Computed properties of GeSb2S2Te2 (Imm2)

The starting structure is that of GeSb2Te4 (I-4m2), with 1/2 of the Te replaced by S in one ordered arrangement.

Method
The geometry is from PBE (GPAW, 550 eV cutoff) under symmetry constraints. Values from the machine-learned potential PET-OMat-S follow a separate relaxation.

Computing times, on virtual CPUs of a shared server
Method | k-points | One run
PBE (GPAW) | 6×6×6 | 4.9 min on 4 CPUs
LAK (VASP) | 6×6×6 | not given
PET-OMat-S | n/a | under 1 s on 1 CPU
One run is the wall time to compute the 7-atom cell from scratch, at fixed geometry with those k-points, plus any analysis of its bands, orbitals and charges, which differs between methods.

A machine-learned potential finds that this structure, once disturbed, distorts and gains at least 53 meV per atom. The formation energy's elemental references include the S8 molecule.

Properties
Method | Formation energy (eV/atom) | Volume per atom (Å³)
PBE | −0.075 | 28.95
PET-OMat-S | −0.065 | 29.20

It has no band gap in PBE.

Stability
At 0 K, PET-OMat-S finds it unstable, with imaginary vibration at the zone centre (down to 115i cm⁻¹).

Structure
The crystal is orthorhombic (Imm2). Its primitive cell in extended XYZ format, in Å:
7
Lattice="-3.0193 2.8285 5.9327 3.0193 -2.8285 5.9327 3.0193 2.8285 -5.9327" pbc="T T T"
S 0 2.828 5.695
S 0 0 2.753
Ge 0 0 0.453
Sb 0 0 6.06
Sb 0 2.828 3.089
Te 3.019 0 5.738
Te 0 0 8.842

Ge has 1 S at 2.30 and 2 Te at 2.90 Å.